Relaxed structures: Sn2Ge4Se3Te3

In Sn2Ge4Se3Te3, every Ge atom was replaced by Cd, Hg or Pb. Each began in the structure of Sn2Ge4Se3Te3, and the atoms and the lattice relaxed within its symmetry.

Sn2Cd4Se3Te3 (Cm), held on the lattice of Sn2Ge4Se3Te3, relaxed in PBEsol:
{"group": "Cm", "cell": {"a": 7.132, "b": 12.5, "c": 7.324, "beta": 108.86}, "sites": [["Cd", "2a", 0.3052, 0, 0.9742], ["Cd", "2a", 0.3593, 0.5, 0.498], ["Cd", "4b", 0.3183, 0.1719, 0.4913], ["Se", "2a", 0.0779, 0, 0.2259], ["Se", "4b", 0.08, 0.1627, 0.7261], ["Sn", "4b", 0.3399, 0.3354, 0.9831], ["Te", "2a", 0.0581, 0.5, 0.7174], ["Te", "4b", 0.0801, 0.339, 0.2472]]}
